Monoclinic SnPb6S3Te4 from first principles

This crystal was modelled from SnGe6S3Te4 (Cm; itself made from GeTe by substitution) by replacing Ge by Pb.

Method
Our DFT code relaxed the cell in PBEsol, with our DFT code's soft PAW datasets, plane waves to 420 eV, Gaussian smearing of 0.1 eV. That geometry also served for the hybrid HSE06 (our DFT code).

Computing times, on virtual CPUs of a shared AMD EPYC server
Method | k-points | One run
PBEsol (our DFT code) | 8×8×8 | 4.5 min on 4 CPUs
SCAN+rVV10 (VASP) | 8×8×8 | not given
HSE06 (our DFT code) | 4×4×4 | 85 s on 8 CPUs
r2SCAN0 (our DFT code) | 4×4×4 | 3.2 min on 8 CPUs
One run is the wall time to compute the 14-atom cell from scratch, at fixed geometry with those k-points, plus any analysis of its bands, orbitals and charges, which differs between methods. Semilocal runs correct the energies, forces and stresses of r2SCAN0 (our DFT code) for a coarse k-mesh, and a single run's time leaves them out.

An atom moved by 1.0 Å as the cell relaxed, so its bonds may not be those that it was built with. Spin-orbit coupling is left out of the properties listed below, though the crystal holds Pb and Te. The formation energy's elemental references include the S8 molecule.

Properties
Property | PBEsol | HSE06
Band gap (eV) | 0.16 | 0.50
Formation energy (eV/atom) | −0.400 | n/a
Volume per atom (Å³) | 30.40 | n/a

r2SCAN0 typically makes a semiconductor's gap 0.7 eV too wide. The hybrid r2SCAN0 in our DFT code disagrees on the band gap, giving 1.50 eV. The machine-learned potential PET-MAD-S 1.6 disagrees on the formation energy, giving −0.533 eV/atom. r2SCAN in our DFT code has no result, as it relaxes the parent to another structure. r2SCAN in the program VASP has no result, as its relaxation didn't settle in 14 steps.

Stability
At 0 K, the machine-learned potential PET-MAD-S 1.6 finds no imaginary vibration in a supercell of 56 atoms.

Structure
The crystal is monoclinic (Cm). Its primitive cell in extended XYZ format, in Å:
14
Lattice="2.5246 0 -3.5853 -5.1837 0 -3.68 -3.8541 15.267 -0.0474" pbc="T T T"
S -2.388 4.142 -5.675
S -2.546 0 -5.793
S -6.243 11.125 -5.723
Pb -7.285 9.064 -3.74
Pb -3.431 6.203 -3.693
Pb 0.553 4.423 -3.571
Pb -3.661 2.103 -3.774
Pb -7.515 13.164 -3.822
Pb -3.301 10.844 -3.618
Sn 0.501 0 -3.61
Te -4.731 8.512 -1.955
Te -0.877 6.755 -1.908
Te -1.048 2.185 -2.031
Te -4.902 13.082 -2.078